Relaxed structures from a DFT study of Cl on Se's site in As2Se3 (P21/c)

They can include metastable forms and reference structures, such as a clean host or a free molecule. Learned potentials proposed many of the starting structures, and made any amorphous part.

A periodic cell (As48ClSe71, atomic moments summing to 0.5 μB), relaxed in r2SCAN+rVV10:
120
Lattice="0.1042 9.9959 12.0943 -0.1042 9.9959 -12.0943 -12.9675 9.9959 -0.0064" pbc="T T T"
Se -2.508 12.066 -10.61
Se -6.504 15.926 -10.261
As -11.389 18.048 -9.245
As -3.882 13.1 -8.865
Se -0.2 10.932 -7.917
Se -4.483 10.969 -7.904
Se -12.799 17.035 -7.522
Se -8.489 17.034 -7.525
Se -6.676 13.838 -7.23
Se -2.315 13.86 -7.173
As -6.005 11.791 -6.183
As -1.686 11.77 -6.17
As -10.335 21.751 -6.195
As -2.752 8.276 -5.915
As -11.405 18.261 -5.916
As -7.097 18.271 -5.923
Se -2.114 6.218 -4.868
Se -10.758 16.206 -4.872
Se -6.455 16.213 -4.879
Se -0.234 12.905 -4.57
Se -8.948 13.002 -4.589
Se -4.614 13.015 -4.577
Cl -1.854 16.092 -4.616
Se -8.944 22.984 -4.588
Se -4.27 9.118 -4.2
Se -12.918 19.098 -4.192
Se -8.608 19.108 -4.194
Se -4.299 19.121 -4.225
As -4.864 7.002 -3.204
As -0.543 6.984 -3.193
As -9.196 16.99 -3.195
As -4.856 16.959 -3.235
As -0.409 16.969 -3.133
As -10.351 11.993 -2.861
As -6.025 11.995 -2.861
As -1.679 11.951 -2.852
As -10.334 21.966 -2.853
As -6.012 21.994 -2.859
Se -2.295 4.126 -1.851
Se -10.937 14.108 -1.86
Se -6.619 14.109 -1.861
Se -2.277 14.075 -1.868
Se -10.929 24.085 -1.858
Se -6.275 8.013 -1.484
Se -1.946 8.004 -1.468
Se -10.604 17.998 -1.468
Se -6.23 17.964 -1.497
Se -1.898 17.969 -1.485
Se -0.143 1.222 -1.19
Se -8.778 11.21 -1.193
Se -4.464 11.205 -1.188
Se -0.12 11.187 -1.165
Se -8.753 21.201 -1.183
Se -4.445 21.218 -1.18
As -3.789 13.259 -0.154
As -3.807 3.281 -0.126
As -12.455 13.263 -0.141
As -8.127 13.259 -0.139
As -12.448 23.242 -0.138
As -8.117 23.255 -0.135
As -4.882 6.783 0.119
As -0.563 6.77 0.139
As -9.205 16.767 0.13
As -4.836 16.764 0.13
As -9.197 26.768 0.121
As -0.525 16.755 0.154
Se -8.547 8.828 1.168
Se -4.23 8.832 1.171
Se -12.883 18.815 1.186
Se -8.552 18.82 1.173
Se -4.2 18.83 1.162
Se -12.851 28.818 1.168
Se -11.06 12.033 1.458
Se -6.718 12.038 1.459
Se -2.406 12.058 1.468
Se -11.052 22.019 1.468
Se -6.714 22.035 1.469
Se -2.09 5.915 1.85
Se -6.367 15.933 1.84
Se -10.701 25.925 1.849
Se -10.715 15.915 1.851
Se -2.05 15.934 1.864
As -6.975 8.044 2.844
As -2.67 8.032 2.843
As -6.971 18.049 2.836
As -2.641 18.06 2.848
As -11.317 18.027 2.855
As -8.128 13.044 3.182
As -12.456 13.05 3.189
As -3.807 13.134 3.159
As -12.46 23.044 3.185
As -8.13 23.04 3.189
Se -8.706 10.925 4.18
Se -0.111 10.942 4.196
Se -4.371 11.006 4.163
Se -8.722 20.925 4.189
Se -4.085 7.083 4.601
Se -12.731 17.042 4.576
Se -8.366 17.035 4.565
Se -4.053 17.06 4.573
Se -2.242 13.893 4.833
Se -10.878 13.813 4.861
Se -6.571 13.838 4.86
Se -10.89 23.821 4.856
As -5.898 11.788 5.897
As -1.631 11.827 5.895
As -10.241 21.77 5.906
As -2.835 8.626 5.986
As -11.323 18.263 6.163
As -6.975 18.268 6.167
Se -10.658 16.211 7.211
Se -6.326 16.217 7.216
Se -4.508 13.02 7.508
Se -0.204 13.019 7.507
Se -12.862 19.076 7.874
Se -8.498 19.109 7.883
As -9.084 16.993 8.882
As -1.606 12.009 9.233
Se -6.507 14.112 10.234
Se -10.491 18.011 10.607

A periodic cell (As24ClSe35, charge +1), relaxed in r2SCAN+rVV10:
60
Lattice="0 9.9959 0 0.1042 0 12.0943 12.9675 0 0.0064" pbc="T T T"
As 3.727 6.711 0.127
As 8.11 6.715 0.117
As 12.442 6.736 0.159
Se 4.404 8.773 1.135
Se 8.779 8.776 1.137
Se 0.089 8.806 1.179
Se 10.655 1.944 1.538
Se 1.964 2.006 1.507
Se 6.267 1.964 1.498
Se 6.58 5.879 1.825
Se 2.218 5.906 1.863
Se 10.909 5.852 1.866
As 5.971 8.007 2.805
As 10.352 7.998 2.788
As 1.668 8.042 2.857
As 0.565 3.036 3.217
As 4.88 3.003 3.206
As 9.258 2.907 3.279
Se 4.28 0.916 4.246
Se 8.586 0.784 4.331
Se 12.949 0.94 4.268
Se 4.574 6.99 4.536
Se 0.255 7.088 4.597
Se 8.906 7.082 4.592
Se 2.134 3.828 4.875
Se 6.487 3.785 4.853
Se 10.744 3.826 4.943
As 10.013 8.754 5.882
As 2.767 1.791 5.956
As 7.029 1.794 6.03
As 11.493 1.825 6.013
As 5.95 8.225 6.152
As 1.724 8.263 6.172
Se 2.343 6.188 7.202
Se 6.629 6.167 7.176
Cl 11.123 6.468 7.251
Se 4.183 3.015 7.548
Se 8.477 2.993 7.577
Se 12.851 3.076 7.592
Se 4.473 9.07 7.896
Se 0.247 9.153 7.914
Se 8.761 9.152 7.883
As 8.207 6.957 8.812
As 3.886 6.949 8.898
As 12.661 7.051 8.907
As 2.775 1.99 9.261
As 7.091 1.965 9.316
As 11.447 2.005 9.289
Se 2.206 4.104 10.281
Se 6.521 4.08 10.305
Se 10.817 4.089 10.318
Se 6.835 7.929 10.574
Se 2.441 7.962 10.602
Se 11.201 7.993 10.592
Se 4.333 1.178 10.921
Se 8.689 1.165 10.947
Se 13.003 1.201 10.95
As 0.69 3.244 11.992
As 4.986 3.212 11.996
As 9.326 3.195 12.041

A periodic cell (As24ClSe35, charge +1), relaxed in r2SCAN+rVV10:
60
Lattice="0 9.9959 0 0.1042 0 12.0943 12.9675 0 0.0064" pbc="T T T"
As 3.735 6.713 0.109
As 8.115 6.715 0.106
As 12.443 6.686 0.167
Se 4.377 8.771 1.142
Se 8.791 8.765 1.145
Se 0.106 8.745 1.19
Se 10.673 1.893 1.55
Se 1.991 1.952 1.517
Se 6.281 1.971 1.505
Se 2.25 5.845 1.84
Se 6.574 5.892 1.813
Se 10.898 5.809 1.875
As 5.956 8.01 2.804
As 10.364 7.962 2.786
As 1.679 7.96 2.862
As 0.582 2.985 3.216
As 4.887 3 3.212
As 9.287 2.891 3.27
Se 4.322 0.894 4.24
Se 8.521 0.776 4.325
Se 12.956 0.877 4.254
Se 4.573 6.992 4.545
Se 0.238 6.985 4.568
Se 8.925 7.085 4.612
Se 2.135 3.789 4.882
Se 6.496 3.809 4.852
Se 10.769 3.786 4.931
As 9.939 8.905 5.771
As 2.786 1.747 5.944
As 11.522 1.781 6.002
As 6.997 1.829 6.058
As 5.938 8.246 6.147
As 1.639 8.196 6.163
Se 2.317 6.154 7.211
Se 6.643 6.198 7.17
Cl 11.129 6.177 7.361
Se 4.18 2.986 7.545
Se 8.49 2.997 7.578
Se 12.905 2.954 7.6
Se 0.108 9.026 7.877
Se 4.436 9.061 7.88
Se 8.825 9.173 7.88
As 8.233 6.971 8.796
As 3.874 6.937 8.885
As 12.614 6.913 8.922
As 2.803 1.928 9.266
As 11.471 1.919 9.291
As 7.104 1.961 9.316
Se 2.202 4.039 10.276
Se 10.843 4.008 10.325
Se 6.543 4.077 10.313
Se 2.433 7.942 10.588
Se 6.848 7.935 10.558
Se 11.188 7.91 10.615
Se 4.382 1.161 10.926
Se 8.681 1.133 10.952
Se 13.025 1.127 10.958
As 0.704 3.177 11.999
As 4.999 3.21 11.995
As 9.352 3.154 12.049

A periodic cell (As48ClSe71, charge -1), relaxed in r2SCAN+rVV10:
120
Lattice="0.1042 9.9959 12.0943 -0.1042 9.9959 -12.0943 -12.9675 9.9959 -0.0064" pbc="T T T"
Se -2.517 12.06 -10.594
Se -6.467 15.901 -10.276
As -11.342 18.02 -9.251
As -3.9 13.1 -8.856
Se -0.209 10.91 -7.934
Se -4.497 10.959 -7.909
Se -12.764 17.016 -7.528
Se -8.429 17.015 -7.523
Se -6.69 13.818 -7.222
Se -2.318 13.844 -7.171
As -1.693 11.738 -6.183
As -6.014 11.768 -6.18
As -10.324 21.713 -6.197
As -2.72 8.257 -5.918
As -11.368 18.242 -5.924
As -7.025 18.266 -5.931
Se -2.089 6.188 -4.874
Se -10.724 16.189 -4.875
Se -6.409 16.207 -4.855
Se -0.225 12.828 -4.581
Se -8.978 12.972 -4.593
Se -4.618 12.99 -4.581
Cl -1.753 15.995 -4.576
Se -8.931 22.944 -4.596
Se -4.318 19.156 -4.264
Se -4.234 9.099 -4.197
Se -12.883 19.072 -4.196
Se -8.561 19.094 -4.202
As -4.84 6.98 -3.214
As -0.517 6.956 -3.203
As -9.144 16.976 -3.21
As -4.811 16.97 -3.221
As -0.344 16.939 -3.128
As -1.686 11.916 -2.851
As -6.038 11.992 -2.858
As -5.997 21.973 -2.853
As -10.374 11.977 -2.849
As -10.323 21.941 -2.85
Se -6.643 14.107 -1.866
Se -2.279 14.053 -1.893
Se -10.931 24.058 -1.861
Se -2.296 4.099 -1.845
Se -10.945 14.095 -1.85
Se -6.259 7.993 -1.503
Se -1.924 7.977 -1.481
Se -1.868 17.944 -1.497
Se -10.568 17.971 -1.478
Se -6.201 17.963 -1.488
Se -0.133 1.204 -1.185
Se -8.783 11.197 -1.189
Se -4.474 11.204 -1.195
Se -0.109 11.163 -1.176
Se -8.734 21.184 -1.185
Se -4.455 21.206 -1.154
As -3.78 13.26 -0.161
As -3.808 3.278 -0.116
As -12.465 13.248 -0.134
As -8.129 13.247 -0.13
As -12.459 23.22 -0.136
As -8.122 23.245 -0.136
As -0.557 6.737 0.137
As -4.853 6.773 0.103
As -9.176 16.742 0.124
As -4.821 16.742 0.121
As -0.497 16.745 0.141
As -9.148 26.748 0.126
Se -4.23 8.829 1.147
Se -8.504 8.803 1.181
Se -12.86 18.786 1.17
Se -8.532 18.798 1.171
Se -4.176 18.802 1.163
Se -12.808 28.801 1.172
Se -2.398 12.073 1.448
Se -11.056 12.025 1.466
Se -6.704 12.022 1.452
Se -11.082 21.998 1.479
Se -6.728 22.032 1.48
Se -2.084 5.91 1.848
Se -6.345 15.914 1.848
Se -10.654 25.895 1.849
Se -10.68 15.898 1.85
Se -2.009 15.908 1.858
As -11.304 18.008 2.847
As -6.948 18.033 2.828
As -2.604 18.038 2.838
As -6.905 8.017 2.851
As -2.686 8.032 2.852
As -3.789 13.199 3.148
As -12.455 13.035 3.196
As -8.086 13.017 3.203
As -12.53 23.009 3.199
As -8.155 23.025 3.204
Se -8.699 10.895 4.174
Se -0.189 10.891 4.187
Se -4.163 10.99 4.239
Se -8.752 20.904 4.187
Se -4.083 7.103 4.582
Se -12.716 17.019 4.565
Se -8.344 17.02 4.564
Se -4.036 17.076 4.569
Se -2.221 13.919 4.778
Se -10.871 13.779 4.868
Se -6.496 13.756 4.869
Se -10.937 23.783 4.856
As -5.788 11.701 5.9
As -1.764 11.735 5.863
As -10.279 21.739 5.908
As -2.758 8.605 6.059
As -11.319 18.26 6.149
As -6.953 18.258 6.161
Se -10.64 16.21 7.207
Se -6.307 16.204 7.205
Se -0.248 12.942 7.488
Se -4.471 12.998 7.525
Se -12.864 19.059 7.851
Se -8.465 19.098 7.887
As -9.056 16.98 8.875
As -1.615 11.973 9.231
Se -6.509 14.098 10.23
Se -10.445 17.994 10.617

A periodic cell (As24ClSe35, charge +1), relaxed in HSE06:
60
Lattice="0 9.9959 0 0.1042 0 12.0943 12.9675 0 0.0064" pbc="T T T"
As 3.659 6.699 0.147
As 8.046 6.728 0.121
As 12.482 6.673 0.311
Se 4.286 8.798 1.1
Se 8.721 8.772 1.141
Se 0.11 8.767 1.25
Se 1.913 2.038 1.478
Se 6.229 2.007 1.461
Se 10.589 2.022 1.478
Se 6.449 5.957 1.773
Se 2.248 5.937 1.92
Se 10.832 5.9 1.879
As 10.249 8.02 2.833
As 5.889 8.073 2.761
As 1.697 8.068 2.907
As 0.518 3.029 3.199
As 4.857 3.012 3.192
As 9.203 3.016 3.205
Se 4.253 0.927 4.206
Se 8.611 0.923 4.216
Se 12.913 0.937 4.22
Se 8.822 7.044 4.544
Se 4.582 7.063 4.535
Se 0.325 7.051 4.621
Se 2.09 3.806 4.85
Se 6.428 3.784 4.842
Se 10.737 3.799 4.888
As 2.737 1.777 5.9
As 7.085 1.762 5.905
As 11.405 1.774 5.928
As 10.247 8.162 6.142
As 1.779 8.222 6.171
As 5.967 8.252 6.154
Se 2.428 6.17 7.199
Se 6.481 6.188 7.236
Cl 10.949 6.34 7.209
Se 4.137 2.973 7.502
Se 8.464 2.962 7.514
Se 12.787 2.979 7.524
Se 8.785 8.968 7.873
Se 0.297 9.065 7.925
Se 4.463 9.116 7.865
As 8.108 6.891 8.872
As 3.952 6.994 8.852
As 2.733 2.01 9.225
As 7.09 1.961 9.242
As 11.418 1.972 9.254
As 0.23 7.118 9.256
Se 6.5 4.049 10.262
Se 2.176 4.094 10.275
Se 10.829 4.06 10.258
Se 2.364 8.015 10.537
Se 6.8 7.948 10.595
Se 11.448 7.95 10.669
Se 4.3 1.205 10.869
Se 8.656 1.183 10.897
Se 12.983 1.208 10.922
As 4.962 3.215 11.95
As 0.642 3.241 11.962
As 9.314 3.212 11.951

A periodic cell (As24ClSe35, net moment 1 μB), relaxed in HSE06:
60
Lattice="0 9.9959 0 0.1042 0 12.0943 12.9675 0 0.0064" pbc="T T T"
As 3.746 6.739 0.142
As 8.096 6.737 0.14
As 12.415 6.731 0.179
Se 0.081 8.785 1.187
Se 4.386 8.781 1.177
Se 8.724 8.794 1.154
Se 1.918 2.029 1.489
Se 6.278 2.031 1.486
Se 10.592 2.093 1.51
Se 2.222 5.93 1.848
Se 6.555 5.929 1.827
Se 10.863 5.927 1.861
As 5.967 8.028 2.831
As 10.274 8.038 2.832
As 1.643 8.029 2.857
As 0.539 3.049 3.204
As 4.883 3.018 3.207
As 9.24 3.168 3.22
Se 4.29 0.917 4.201
Se 8.678 1.04 4.191
Se 12.875 0.956 4.2
Se 4.599 7.031 4.564
Se 0.24 7.062 4.573
Se 8.867 7.112 4.577
Se 2.114 3.79 4.863
Se 6.43 3.813 4.868
Se 10.791 3.917 4.901
As 2.766 1.748 5.895
As 7.124 1.779 5.894
As 11.377 1.823 5.902
As 10.103 8.631 5.979
As 1.635 8.219 6.192
As 5.974 8.228 6.182
Se 2.303 6.172 7.215
Se 6.625 6.184 7.212
Se 4.147 2.931 7.518
Se 12.844 2.878 7.53
Se 8.483 2.97 7.528
Cl 11.19 6.082 7.509
Se 0.098 9.006 7.892
Se 4.459 9.043 7.891
Se 8.745 9.067 7.871
As 3.862 6.942 8.88
As 8.203 6.923 8.856
As 12.652 6.915 8.975
As 11.43 1.928 9.248
As 7.106 1.953 9.249
As 2.784 1.933 9.257
Se 2.198 4.032 10.258
Se 6.505 4.042 10.26
Se 10.837 4.026 10.255
Se 2.483 7.945 10.61
Se 6.824 7.892 10.59
Se 11.178 7.916 10.612
Se 4.361 1.173 10.912
Se 8.659 1.191 10.922
Se 12.988 1.176 10.923
As 0.659 3.217 11.951
As 4.99 3.213 11.963
As 9.323 3.233 11.957

A periodic cell (As24ClSe35, charge -1), relaxed in HSE06:
60
Lattice="0 9.9959 0 0.1042 0 12.0943 12.9675 0 0.0064" pbc="T T T"
As 3.773 6.746 0.133
As 8.082 6.733 0.12
As 12.395 6.749 0.169
Se 8.706 8.792 1.125
Se 0.112 8.79 1.177
Se 4.412 8.775 1.187
Se 1.883 2.026 1.509
Se 6.275 2.024 1.492
Se 10.621 2.127 1.5
Se 2.244 5.922 1.831
Se 6.556 5.918 1.821
Se 10.844 5.927 1.839
As 1.661 8.014 2.843
As 6.008 8.013 2.846
As 10.217 8.027 2.838
As 0.467 3.026 3.221
As 4.922 3.006 3.244
As 9.255 3.234 3.199
Se 4.278 0.912 4.22
Se 12.797 0.925 4.2
Se 8.947 1.01 4.324
Se 8.803 7.132 4.549
Se 4.632 7.017 4.57
Se 0.233 7.066 4.552
Se 6.523 3.716 4.885
Se 2.061 3.767 4.87
Se 10.79 3.943 4.858
As 2.735 1.734 5.904
As 7.258 1.685 5.915
As 11.272 1.782 5.899
As 10.079 8.678 6.001
As 1.608 8.241 6.173
As 6.02 8.241 6.174
Se 2.291 6.201 7.202
Se 6.652 6.191 7.213
Se 4.127 2.921 7.514
Se 12.846 2.852 7.513
Cl 11.165 6.033 7.545
Se 8.516 2.974 7.56
Se 13.004 9.01 7.849
Se 8.655 9.123 7.823
Se 4.477 9.052 7.874
As 3.872 6.954 8.857
As 8.214 6.955 8.862
As 12.617 6.92 8.961
As 11.446 1.93 9.229
As 2.754 1.947 9.261
As 7.114 1.978 9.27
Se 10.858 4.032 10.239
Se 2.197 4.037 10.287
Se 6.482 4.066 10.275
Se 2.503 7.949 10.599
Se 6.802 7.891 10.586
Se 11.162 7.93 10.607
Se 4.341 1.177 10.911
Se 8.652 1.222 10.947
Se 13.002 1.168 10.911
As 0.632 3.207 11.96
As 4.98 3.206 11.973
As 9.359 3.265 11.966

A periodic cell (As24ClSe35, charge +1), relaxed in DD-RSH-CAM:
60
Lattice="0 9.9959 0 0.1042 0 12.0943 12.9675 0 0.0064" pbc="T T T"
As 3.66 6.701 0.148
As 8.047 6.731 0.123
As 12.481 6.675 0.311
Se 4.286 8.799 1.102
Se 8.721 8.773 1.143
Se 0.108 8.768 1.251
Se 1.911 2.036 1.477
Se 6.228 2.006 1.461
Se 10.588 2.021 1.478
Se 6.449 5.959 1.773
Se 2.247 5.939 1.92
Se 10.832 5.902 1.879
As 10.248 8.02 2.834
As 5.888 8.073 2.763
As 1.695 8.068 2.908
As 0.52 3.03 3.198
As 4.858 3.013 3.191
As 9.204 3.018 3.204
Se 4.252 0.929 4.206
Se 8.612 0.925 4.216
Se 12.912 0.939 4.22
Se 8.825 7.042 4.546
Se 4.583 7.063 4.536
Se 0.326 7.049 4.621
Se 2.09 3.807 4.848
Se 6.428 3.785 4.841
Se 10.737 3.801 4.887
As 2.737 1.78 5.899
As 7.085 1.764 5.904
As 11.404 1.777 5.927
As 10.251 8.159 6.144
As 1.778 8.22 6.172
As 5.968 8.251 6.155
Se 2.426 6.169 7.201
Se 6.481 6.186 7.237
Cl 10.948 6.343 7.207
Se 4.135 2.975 7.502
Se 8.463 2.963 7.513
Se 12.786 2.98 7.524
Se 8.788 8.964 7.873
Se 0.293 9.062 7.923
Se 4.463 9.114 7.865
As 8.107 6.89 8.873
As 3.952 6.993 8.853
As 2.735 2.01 9.225
As 7.092 1.961 9.242
As 11.419 1.972 9.253
As 0.228 7.117 9.257
Se 6.5 4.047 10.262
Se 2.175 4.093 10.275
Se 10.828 4.058 10.258
Se 2.365 8.015 10.536
Se 6.802 7.949 10.596
Se 11.448 7.953 10.67
Se 4.3 1.204 10.868
Se 8.656 1.181 10.896
Se 12.983 1.206 10.921
As 4.963 3.213 11.948
As 9.314 3.21 11.95
As 0.642 3.239 11.961

A periodic cell (As24ClSe35, net moment 1 μB), relaxed in DD-RSH-CAM:
60
Lattice="0 9.9959 0 0.1042 0 12.0943 12.9675 0 0.0064" pbc="T T T"
As 3.745 6.74 0.143
As 8.1 6.737 0.14
As 12.421 6.732 0.188
Se 8.729 8.795 1.148
Se 0.085 8.789 1.192
Se 4.388 8.782 1.176
Se 1.916 2.03 1.481
Se 6.276 2.037 1.48
Se 10.591 2.096 1.508
Se 6.557 5.935 1.827
Se 2.227 5.928 1.852
Se 10.865 5.929 1.863
As 5.968 8.032 2.833
As 10.272 8.041 2.832
As 1.65 8.03 2.855
As 4.876 3.027 3.193
As 0.543 3.053 3.199
As 9.232 3.175 3.208
Se 4.29 0.933 4.207
Se 12.867 0.966 4.196
Se 8.676 1.057 4.201
Se 4.6 7.034 4.564
Se 0.243 7.065 4.569
Se 8.858 7.116 4.57
Se 2.115 3.786 4.864
Se 6.417 3.808 4.865
Se 10.788 3.898 4.893
As 2.758 1.744 5.901
As 7.117 1.782 5.901
As 11.374 1.815 5.911
As 10.104 8.614 5.983
As 1.64 8.223 6.187
As 5.978 8.23 6.182
Se 2.304 6.18 7.217
Se 6.625 6.184 7.211
Se 4.145 2.929 7.518
Se 12.845 2.865 7.535
Se 8.483 2.965 7.533
Cl 11.204 6.078 7.528
Se 0.106 8.995 7.894
Se 4.455 9.037 7.888
Se 8.746 9.077 7.87
As 3.862 6.939 8.884
As 8.203 6.931 8.853
As 12.654 6.91 8.986
As 2.78 1.928 9.255
As 11.43 1.923 9.254
As 7.105 1.955 9.255
Se 2.198 4.027 10.258
Se 10.834 4.025 10.252
Se 6.504 4.052 10.251
Se 2.482 7.945 10.61
Se 6.826 7.893 10.59
Se 11.187 7.915 10.623
Se 4.356 1.172 10.91
Se 8.661 1.183 10.921
Se 12.987 1.166 10.924
As 0.654 3.213 11.944
As 4.994 3.212 11.951
As 9.318 3.231 11.951

A periodic cell (As24ClSe35, charge -1), relaxed in DD-RSH-CAM:
60
Lattice="0 9.9959 0 0.1042 0 12.0943 12.9675 0 0.0064" pbc="T T T"
As 3.773 6.748 0.134
As 8.082 6.734 0.122
As 12.395 6.752 0.169
Se 8.706 8.792 1.127
Se 0.112 8.792 1.179
Se 4.411 8.776 1.189
Se 1.881 2.025 1.509
Se 6.274 2.022 1.491
Se 10.619 2.127 1.501
Se 2.245 5.924 1.831
Se 6.556 5.92 1.822
Se 10.845 5.928 1.837
As 1.66 8.015 2.843
As 6.006 8.013 2.848
As 10.217 8.027 2.838
As 0.469 3.028 3.22
As 4.924 3.006 3.243
As 9.256 3.236 3.201
Se 4.278 0.914 4.22
Se 12.796 0.928 4.2
Se 8.949 1.012 4.326
Se 8.803 7.132 4.549
Se 4.633 7.014 4.571
Se 0.234 7.064 4.552
Se 6.524 3.717 4.883
Se 2.061 3.768 4.869
Se 10.793 3.945 4.859
As 2.736 1.736 5.903
As 7.258 1.688 5.915
As 11.273 1.785 5.898
As 10.079 8.677 6
As 1.607 8.239 6.174
As 6.019 8.24 6.176
Se 2.291 6.199 7.203
Se 6.651 6.19 7.213
Se 4.126 2.923 7.514
Se 12.845 2.854 7.512
Cl 11.164 6.037 7.55
Se 8.515 2.975 7.559
Se 13.002 9.006 7.848
Se 8.656 9.118 7.822
Se 4.477 9.051 7.874
As 3.87 6.954 8.857
As 8.212 6.951 8.864
As 12.614 6.917 8.96
As 11.448 1.929 9.228
As 2.756 1.946 9.26
As 7.115 1.979 9.27
Se 10.858 4.029 10.238
Se 2.197 4.035 10.287
Se 6.481 4.064 10.275
Se 6.803 7.891 10.587
Se 11.162 7.93 10.605
Se 2.504 7.951 10.599
Se 4.341 1.175 10.909
Se 8.653 1.221 10.946
Se 13.003 1.167 10.908
As 0.632 3.204 11.959
As 4.979 3.203 11.972
As 9.359 3.263 11.965
